Crystal record: Pb3Si7 (R3m)

Pb3Si7 was built from Sn3Si7 (R3m; itself made from Si by substitution) by replacing Sn by Pb.

Our DFT code relaxed the cell in r2SCAN, with our DFT code's soft PAW datasets, plane waves to 500 eV, Gaussian smearing of 0.1 eV. A copy was also relaxed with the machine-learned potential PET-MAD-S 1.6.

Computing times, on virtual CPUs of a shared Intel Xeon (Granite Rapids) server
Method | k-points | One run
r2SCAN (our DFT code) | 9×9×9 | 4.2 min on 2 CPUs
r2SCAN (VASP) | 9×9×9 | not given
revTPSS (VASP) | 9×9×9 | not given
PET-MAD-S 1.6 | n/a | under 1 s on 1 CPU
One run is the wall time to compute the 10-atom cell from scratch, at fixed geometry with those k-points, plus any analysis of its bands, orbitals and charges, which differs between methods.

The density of states is a broadened average over interpolated bands, and can be 20% or more from the value at the Fermi level itself.

Formation energy (eV/atom): r2SCAN gives 0.347, PET-MAD-S 1.6 gives 0.368
Volume per atom (Å³): r2SCAN gives 25.56, PET-MAD-S 1.6 gives 25.99
Bulk modulus (GPa): PET-MAD-S 1.6 gives 62
Density of states at E_F (states/eV per atom): r2SCAN gives 0.06

It has no band gap in r2SCAN, and the states at the Fermi level are mainly Si p and Si s.

At 0 K, PET-MAD-S 1.6 finds no imaginary vibration in a supercell of 40 atoms. In r2SCAN it is unstable against its elements.

The crystal is trigonal (R3m). Its primitive cell in POSCAR format:
Pb3Si7
1.0
2.078 3.5991 0
-2.078 3.5991 0
2.078 -1.1997 17.0894
Si Pb
7 3
Direct
0.951 0.098 0.147
0.2978 0.4044 0.1066
0.9053 0.1894 0.2841
0.1538 0.6924 0.5387
0.5 0.9999 0.4999
0.7483 0.5034 0.755
0.3435 0.313 0.9695
0.5523 0.8953 0.343
0.1013 0.7973 0.696
0.6966 0.6068 0.9103